Crystal record: Lu2Co5RuB4 (Cmmm)

Lu2Co5RuB4 was modelled from ErCo3B2 (P6/mmm) by replacing Er by Lu, then replacing 16.7% of the Co by Ru in an ordered pattern.

The geometry is from PBEsol (VASP, 520 eV cutoff) under symmetry constraints. Values from the machine-learned potential MACE-MPA-0 and r2SCAN (VASP) follow a separate relaxation.

Computing times, on virtual CPUs of a shared server
Method | k-points | One run
PBEsol (VASP) | 7×7×5 | 2 min on 6 CPUs
r2SCAN (VASP) | 7×7×5 | 4.3 min on 16 CPUs
MACE-MPA-0 | n/a | under 1 s on 1 CPU
One run is the wall time to compute the 12-atom cell from scratch, at fixed geometry with those k-points, plus any analysis of its bands, orbitals and charges, which differs between methods.

The density of states is a broadened average over interpolated bands, and can be 20% or more from the value at the Fermi level itself. The properties listed below are for a state with no moment on Co.

data_Lu2Co5RuB4
_symmetry_space_group_name_H-M 'Cmmm'
_symmetry_Int_Tables_number 65
_cell_length_a 4.928
_cell_length_b 8.778
_cell_length_c 5.945
_cell_angle_alpha 90
_cell_angle_beta 90
_cell_angle_gamma 90
loop_
_atom_site_label
_atom_site_fract_x
_atom_site_fract_y
_atom_site_fract_z
B1 0 0.3267 0.2561
Ru1 0 0.5 0
Co1 0 0.5 0.5
Co2 0.25 0.25 0
Co3 0.25 0.25 0.5
Lu1 0 0 0.2524

Formation energy (eV/atom): PBEsol gives −0.553, MACE-MPA-0 gives −0.517
Volume per atom (Å³): PBEsol gives 10.72, MACE-MPA-0 gives 11.08, r2SCAN gives 10.86
Bulk modulus (GPa): MACE-MPA-0 gives 192
Density of states within 0.4 eV of E_F (states/eV per atom): PBEsol gives 0.59, r2SCAN gives 0.51

It has no band gap in PBEsol, and the states at the Fermi level are mainly Co d.

At 0 K, MACE-MPA-0 finds a vibration that is very soft or unstable. Its PBEsol energy of mixing from LuCo3B2 and LuRu3B2 in the P6/mmm structure is +18 meV/atom.